Relaxed structures: MgZn4O5

In MgZn4O5, one Zn atom in 20 (site 1 of 2) was replaced by Al, Ga or Cd. All runs used one cell of 50 atoms, in which the atoms and the lattice relaxed.

MgZn4O5 (Immm), relaxed in r2SCAN+SOC:
{"group": "Immm", "cell": {"a": 3.012, "b": 4.254, "c": 15.043}, "sites": [["Mg", "2a", 0, 0, 0], ["O", "2d", 0, 0.5, 0], ["O", "4j", 0, 0.5, 0.2003], ["O", "4j", 0, 0.5, 0.4022], ["Zn", "4i", 0, 0, 0.1991], ["Zn", "4i", 0, 0, 0.4]]}

Al substituting for Zn (site 1 of 2) in MgZn4O5 (Immm), 1 in 20, relaxed in r2SCAN:
50
Lattice="-6.0384 4.2524 0 -4.5284 -2.1257 -7.5432 -4.5284 -2.1257 7.5432" pbc="T T T"
Mg -4.528 -2.126 -7.541
O -7.548 0.001 -7.514
Zn -9.06 0.018 -6.029
Zn -6.035 -0.017 -6.029
Zn -4.528 -2.126 -4.545
O -7.548 0.001 -4.541
O -6.053 -2.147 -3.011
Zn -12.055 -0.002 -2.984
Zn -9.058 -0.001 -3.001
Zn -6.037 0.002 -3.001
Zn -3.04 0.004 -2.984
O -9.042 2.148 -3.011
Zn -10.566 -2.125 -1.508
Zn -7.567 -2.121 -1.522
Zn -4.528 -2.126 -1.516
O -13.573 0.021 -1.477
O -10.56 -0.002 -1.466
O -7.548 0.001 -1.454
O -4.535 0.003 -1.466
O -1.522 -0.02 -1.477
Zn -7.528 2.122 -1.522
Zn -4.53 2.126 -1.508
O -9.058 -2.116 0.009
Mg -12.074 0.003 0.004
Mg -9.057 0.001 0.005
Mg -6.039 0 0.005
Mg -3.021 -0.001 0.004
O -6.037 2.118 0.009
O -5.918 -2.125 0.115
O -9.177 2.126 0.115
Zn -7.55 -2.123 1.511
Al -4.528 -2.126 1.494
O -4.528 -0.166 1.463
O -13.587 0.009 1.469
O -7.548 0.001 1.471
O -1.508 -0.008 1.469
O -10.567 0.167 1.463
Zn -7.545 2.124 1.511
O -5.905 -2.126 2.883
O -9.19 2.127 2.883
O -9.05 -2.118 3.021
Zn -12.079 0.003 3.005
Zn -9.053 0.003 3.003
Zn -6.042 -0.002 3.003
Zn -3.016 -0.002 3.005
O -6.045 2.119 3.021
Zn -4.528 -2.126 4.534
O -10.559 0.003 4.516
O -7.548 0.001 4.511
O -4.536 -0.002 4.516

Al substituting for Zn (site 1 of 2) in MgZn4O5 (Immm), 1 in 20, relaxed in PBEsol:
50
Lattice="-6.04 4.2533 0 -4.5294 -2.1259 -7.537 -4.5294 -2.1259 7.537" pbc="T T T"
Mg -4.529 -2.126 -7.535
O -7.549 0.001 -7.507
Zn -9.062 0.016 -6.022
Zn -6.037 -0.015 -6.022
Zn -4.529 -2.126 -4.542
O -7.549 0.001 -4.537
O -6.054 -2.147 -3.008
Zn -12.06 -0.002 -2.984
Zn -9.061 -0.001 -2.998
Zn -6.038 0.003 -2.998
Zn -3.039 0.004 -2.984
O -9.045 2.149 -3.008
Zn -7.567 -2.121 -1.521
Zn -4.529 -2.126 -1.517
O -13.576 0.021 -1.482
O -10.562 -0.002 -1.47
O -7.549 0.001 -1.459
O -4.536 0.003 -1.47
O -1.523 -0.02 -1.482
Zn -7.532 2.123 -1.521
Zn -4.531 2.126 -1.509
O -9.061 -2.117 0.009
Mg -12.078 0.001 0.003
Mg -9.058 0 0.004
Mg -6.041 0.001 0.004
Mg -3.021 0.001 0.003
O -6.038 2.119 0.009
O -5.921 -2.125 0.113
O -9.177 2.127 0.113
Zn -7.552 -2.123 1.512
Al -4.529 -2.126 1.497
O -4.529 -0.163 1.466
O -13.59 0.01 1.474
O -7.549 0.001 1.476
O -1.508 -0.008 1.474
O -10.57 0.164 1.466
Zn -7.547 2.125 1.512
O -5.91 -2.126 2.886
O -9.189 2.128 2.886
O -9.052 -2.118 3.019
Zn -12.083 0.003 3.002
Zn -9.055 0.003 3
Zn -6.043 -0.001 3
Zn -3.016 -0.001 3.002
O -6.046 2.12 3.019
Zn -4.529 -2.126 4.534
O -10.562 0.004 4.511
O -7.549 0.001 4.508
O -4.537 -0.002 4.511
Zn -6.039 0.002 6.028

Al substituting for Zn (site 1 of 2) in MgZn4O5 (Immm), 1 in 20, relaxed in r2SCAN+SOC:
50
Lattice="-6.0387 4.2519 0 -4.5287 -2.1254 -7.5435 -4.5287 -2.1254 7.5435" pbc="T T T"
Mg -4.529 -2.125 -7.541
O -7.548 0.001 -7.514
Zn -9.06 0.018 -6.029
Zn -6.036 -0.017 -6.029
Zn -4.529 -2.125 -4.545
O -7.548 0.001 -4.541
O -6.053 -2.146 -3.011
Zn -12.055 -0.002 -2.984
Zn -9.059 -0.001 -3.002
Zn -6.038 0.003 -3.002
Zn -3.041 0.004 -2.984
O -9.043 2.148 -3.011
Zn -10.566 -2.125 -1.508
Zn -7.568 -2.121 -1.522
Zn -4.529 -2.125 -1.516
O -13.574 0.021 -1.477
O -10.561 -0.002 -1.466
O -7.548 0.001 -1.454
O -4.535 0.003 -1.466
O -1.522 -0.02 -1.477
Zn -7.528 2.122 -1.522
Zn -4.53 2.126 -1.508
O -9.058 -2.116 0.009
Mg -12.075 0.002 0.004
Mg -9.057 0.001 0.005
Mg -6.039 0 0.005
Mg -3.021 -0.001 0.004
O -6.038 2.117 0.009
O -5.918 -2.125 0.115
O -9.178 2.126 0.115
Zn -7.551 -2.122 1.512
Al -4.529 -2.125 1.494
O -4.528 -0.165 1.463
O -13.588 0.009 1.469
O -7.548 0.001 1.472
O -1.508 -0.008 1.469
O -10.568 0.166 1.463
Zn -7.545 2.123 1.512
O -5.905 -2.126 2.883
O -9.191 2.127 2.883
O -9.05 -2.118 3.021
Zn -12.08 0.003 3.005
Zn -9.053 0.003 3.003
Zn -6.043 -0.002 3.003
Zn -3.016 -0.002 3.005
O -6.046 2.119 3.021
Zn -4.529 -2.125 4.534
O -10.56 0.004 4.516
O -7.548 0.001 4.511
O -4.536 -0.003 4.516

Ga substituting for Zn (site 1 of 2) in MgZn4O5 (Immm), 1 in 20, relaxed in r2SCAN:
50
Lattice="-6.0467 4.2612 0 -4.5347 -2.1302 -7.5528 -4.5347 -2.1302 7.5528" pbc="T T T"
Mg -4.535 -2.13 -7.551
O -7.558 0 -7.534
Zn -9.07 0.018 -6.038
Zn -6.047 -0.017 -6.038
Zn -4.535 -2.13 -4.551
Zn -7.548 -2.121 -4.536
O -7.558 0 -4.541
O -4.531 0.002 -4.526
Zn -7.568 2.122 -4.536
O -6.057 -2.145 -3.018
Zn -12.077 0 -2.991
Zn -9.071 -0.002 -3.005
Zn -6.045 0.003 -3.005
Zn -3.039 0.001 -2.991
O -9.059 2.146 -3.018
Zn -10.58 -2.128 -1.51
Zn -7.575 -2.128 -1.524
Zn -4.535 -2.13 -1.532
O -13.596 0.015 -1.478
O -10.577 0.001 -1.468
O -7.558 0 -1.464
O -4.539 0 -1.468
O -1.52 -0.014 -1.478
Zn -7.542 2.129 -1.524
Zn -4.536 2.129 -1.51
O -9.071 -2.125 0.004
Mg -12.097 -0.007 -0.003
Mg -9.064 -0.007 -0.003
Mg -6.052 0.008 -0.003
Mg -3.019 0.008 -0.003
O -6.045 2.126 0.004
O -5.974 -2.13 0.07
O -9.142 2.13 0.07
Zn -7.575 -2.129 1.513
Ga -4.535 -2.13 1.503
O -4.535 -0.098 1.467
O -13.604 0.008 1.471
O -7.558 0 1.474
O -1.512 -0.007 1.471
O -10.582 0.099 1.467
Zn -7.541 2.13 1.513
O -5.963 -2.13 2.938
O -9.153 2.131 2.938
Zn -9.06 -0.009 3.016
Zn -6.056 0.01 3.016
O -6.051 2.129 3.027
O -10.575 0.004 4.52
O -7.558 0 4.522
O -4.541 -0.003 4.52
Zn -4.535 -2.13 4.557

Ga substituting for Zn (site 1 of 2) in MgZn4O5 (Immm), 1 in 20, relaxed in PBEsol:
50
Lattice="-6.048 4.2627 0 -4.5355 -2.1307 -7.5464 -4.5355 -2.1307 7.5464" pbc="T T T"
Mg -4.536 -2.131 -7.544
O -7.56 0.001 -7.527
Zn -9.072 0.018 -6.031
Zn -6.048 -0.016 -6.031
Zn -7.549 -2.12 -4.534
Zn -4.536 -2.131 -4.548
O -7.56 0.001 -4.537
O -4.532 0.002 -4.522
Zn -7.57 2.122 -4.534
O -6.059 -2.146 -3.015
Zn -12.08 0 -2.988
Zn -9.073 -0.002 -3.001
Zn -6.046 0.003 -3.001
Zn -3.039 0.001 -2.988
O -9.06 2.147 -3.015
Zn -10.582 -2.128 -1.512
Zn -7.576 -2.128 -1.525
Zn -4.536 -2.131 -1.532
O -13.599 0.016 -1.482
O -10.579 0.001 -1.472
O -7.56 0.001 -1.468
O -4.54 0 -1.472
O -1.52 -0.014 -1.482
Zn -7.543 2.129 -1.525
Zn -4.537 2.129 -1.512
O -9.073 -2.126 0.004
Mg -12.1 -0.007 -0.004
Mg -9.066 -0.008 -0.003
Mg -6.053 0.009 -0.003
Mg -3.019 0.009 -0.004
O -6.046 2.127 0.004
O -5.977 -2.13 0.068
O -9.142 2.131 0.068
Zn -7.576 -2.129 1.513
Ga -4.536 -2.131 1.505
O -4.536 -0.094 1.471
O -13.606 0.009 1.475
O -7.56 0.001 1.478
O -1.513 -0.008 1.475
O -10.584 0.096 1.471
Zn -7.543 2.131 1.513
O -5.968 -2.131 2.941
O -9.151 2.132 2.941
Zn -9.061 -0.009 3.012
Zn -6.058 0.011 3.012
O -6.052 2.13 3.025
O -10.577 0.003 4.515
O -7.56 0.001 4.52
O -4.542 -0.002 4.515
Zn -4.536 -2.131 4.556

Ga substituting for Zn (site 1 of 2) in MgZn4O5 (Immm), 1 in 20, relaxed in r2SCAN+SOC:
50
Lattice="-6.047 4.2608 0 -4.5349 -2.1299 -7.553 -4.5349 -2.1299 7.553" pbc="T T T"
Mg -4.535 -2.13 -7.551
O -7.558 0 -7.534
Zn -9.07 0.018 -6.039
Zn -6.047 -0.017 -6.039
Zn -4.535 -2.13 -4.551
Zn -7.548 -2.121 -4.537
O -7.558 0 -4.541
O -4.531 0.002 -4.526
Zn -7.569 2.122 -4.537
O -6.058 -2.145 -3.018
Zn -12.078 0 -2.991
Zn -9.072 -0.002 -3.005
Zn -6.045 0.003 -3.005
Zn -3.039 0.001 -2.991
O -9.059 2.146 -3.018
Zn -10.581 -2.128 -1.51
Zn -7.575 -2.128 -1.524
Zn -4.535 -2.13 -1.532
O -13.597 0.014 -1.478
O -10.577 0 -1.468
O -7.558 0 -1.464
O -4.54 0.001 -1.468
O -1.52 -0.014 -1.478
Zn -7.542 2.129 -1.524
Zn -4.536 2.129 -1.51
O -9.071 -2.125 0.004
Mg -12.098 -0.007 -0.003
Mg -9.065 -0.007 -0.003
Mg -6.052 0.008 -0.003
Mg -3.019 0.008 -0.003
O -6.046 2.126 0.004
O -5.974 -2.129 0.07
O -9.143 2.13 0.07
Zn -7.575 -2.129 1.513
Ga -4.535 -2.13 1.503
O -4.535 -0.098 1.467
O -13.605 0.008 1.471
O -7.558 0 1.474
O -1.512 -0.007 1.471
O -10.582 0.099 1.467
Zn -7.541 2.129 1.513
O -5.963 -2.13 2.938
O -9.154 2.131 2.938
Zn -9.06 -0.009 3.016
Zn -6.057 0.01 3.016
O -6.051 2.129 3.027
O -10.576 0.004 4.52
O -7.558 0 4.522
O -4.541 -0.003 4.52
Zn -4.535 -2.13 4.557

Cd substituting for Zn (site 1 of 2) in MgZn4O5 (Immm), 1 in 20, relaxed in r2SCAN:
50
Lattice="-6.0523 4.2765 0 -4.5393 -2.1384 -7.5573 -4.5393 -2.1384 7.5573" pbc="T T T"
Zn -9.074 0.02 -6.047
Zn -6.057 -0.021 -6.047
Zn -7.548 -2.119 -4.533
Zn -4.539 -2.138 -4.542
O -10.582 0.008 -4.527
O -7.565 0 -4.516
O -4.549 -0.008 -4.527
Zn -7.583 2.118 -4.533
O -6.042 -2.125 -3.033
Zn -12.087 0.003 -2.988
Zn -9.075 0.001 -3.012
Zn -6.056 -0.001 -3.012
Zn -3.044 -0.004 -2.988
O -9.089 2.125 -3.033
Zn -7.575 -2.144 -1.53
Zn -4.539 -2.138 -1.533
O -13.627 -0.014 -1.471
O -10.592 0 -1.477
O -7.565 0 -1.495
O -4.539 -0.001 -1.477
O -1.504 0.014 -1.471
Zn -7.556 2.144 -1.53
O -6.123 -2.139 -0.073
O -9.008 2.138 -0.073
O -9.078 -2.149 -0.01
Mg -12.117 -0.022 -0.014
Mg -9.067 -0.023 -0.019
Mg -6.064 0.023 -0.019
Mg -3.014 0.022 -0.014
Mg 0 0 -0.001
O -6.053 2.148 -0.01
Zn -7.596 -2.141 1.512
Cd -4.539 -2.138 1.534
O -10.59 -0.107 1.471
O -13.613 0.002 1.479
O -7.565 0 1.477
O -1.518 -0.003 1.479
O -4.541 0.107 1.471
Zn -7.535 2.141 1.512
Zn -9.062 -0.023 3.027
Zn -6.069 0.023 3.027
O -6.142 -2.138 3.11
O -8.988 2.138 3.11
O -10.593 0.007 4.517
O -7.565 0 4.542
O -4.538 -0.008 4.517
Zn -4.539 -2.138 4.581
Zn -9.078 0.005 6.046
Zn -6.053 -0.005 6.046
O -7.565 0 7.538

Cd substituting for Zn (site 1 of 2) in MgZn4O5 (Immm), 1 in 20, relaxed in PBEsol:
50
Lattice="-6.0529 4.2764 0 -4.5397 -2.1383 -7.5512 -4.5397 -2.1383 7.5512" pbc="T T T"
Zn -9.074 0.022 -6.04
Zn -6.058 -0.022 -6.04
Zn -7.55 -2.12 -4.531
Zn -4.54 -2.138 -4.539
O -10.582 0.008 -4.524
O -7.566 0 -4.513
O -4.55 -0.008 -4.524
Zn -7.583 2.12 -4.531
O -6.043 -2.125 -3.03
Zn -12.086 0.004 -2.983
Zn -9.076 0.001 -3.009
Zn -6.057 -0.001 -3.009
Zn -3.046 -0.004 -2.983
O -9.09 2.124 -3.03
Zn -7.578 -2.144 -1.532
Zn -4.54 -2.138 -1.532
O -13.628 -0.014 -1.474
O -10.592 0.001 -1.479
O -7.566 0 -1.498
O -4.54 -0.001 -1.479
O -1.504 0.013 -1.474
Zn -7.555 2.144 -1.532
O -6.124 -2.138 -0.073
O -9.008 2.138 -0.073
O -9.079 -2.148 -0.01
Mg -12.117 -0.02 -0.013
Mg -9.068 -0.022 -0.018
Mg -6.065 0.022 -0.018
Mg -3.015 0.02 -0.013
Mg 0 0 -0.001
O -6.054 2.148 -0.01
Zn -7.596 -2.14 1.513
Cd -4.54 -2.138 1.535
O -10.591 -0.107 1.475
O -13.614 0.003 1.482
O -7.566 0 1.48
O -1.519 -0.003 1.482
O -4.541 0.107 1.475
Zn -7.537 2.14 1.513
Zn -9.062 -0.023 3.023
Zn -6.07 0.022 3.023
O -6.145 -2.138 3.108
O -8.988 2.138 3.108
O -10.593 0.008 4.513
O -7.566 0 4.538
O -4.539 -0.008 4.513
Zn -4.54 -2.138 4.576
Zn -9.079 0.005 6.039
Zn -6.054 -0.006 6.039
O -7.566 0 7.532

Cd substituting for Zn (site 1 of 2) in MgZn4O5 (Immm), 1 in 20, relaxed in r2SCAN+SOC:
50
Lattice="-6.0524 4.2763 0 -4.5394 -2.1383 -7.5573 -4.5394 -2.1383 7.5573" pbc="T T T"
Zn -9.074 0.02 -6.047
Zn -6.057 -0.021 -6.047
Zn -7.548 -2.119 -4.533
Zn -4.539 -2.138 -4.542
O -10.582 0.008 -4.527
O -7.566 0 -4.516
O -4.549 -0.008 -4.527
Zn -7.583 2.118 -4.533
O -6.042 -2.125 -3.033
Zn -12.087 0.003 -2.988
Zn -9.075 0.001 -3.012
Zn -6.056 -0.001 -3.012
Zn -3.044 -0.004 -2.988
O -9.089 2.124 -3.033
Zn -7.576 -2.144 -1.53
Zn -4.539 -2.138 -1.533
O -13.627 -0.014 -1.471
O -10.592 0.001 -1.477
O -7.566 0 -1.495
O -4.539 -0.001 -1.477
O -1.504 0.013 -1.471
Zn -7.556 2.143 -1.53
O -6.123 -2.139 -0.072
O -9.008 2.138 -0.072
O -9.078 -2.148 -0.01
Mg -12.117 -0.022 -0.014
Mg -9.067 -0.023 -0.019
Mg -6.064 0.023 -0.019
Mg -3.014 0.021 -0.014
Mg 0 0 -0.001
O -6.053 2.148 -0.01
Zn -7.596 -2.141 1.512
Cd -4.539 -2.138 1.534
O -10.59 -0.107 1.471
O -13.613 0.002 1.479
O -7.566 0 1.477
O -1.518 -0.003 1.479
O -4.541 0.107 1.471
Zn -7.535 2.141 1.512
Zn -9.062 -0.023 3.027
Zn -6.069 0.023 3.027
O -6.142 -2.138 3.11
O -8.989 2.138 3.11
O -10.593 0.007 4.517
O -7.566 0 4.542
O -4.538 -0.007 4.517
Zn -4.539 -2.138 4.581
Zn -9.078 0.005 6.046
Zn -6.053 -0.005 6.046
O -7.566 0 7.538
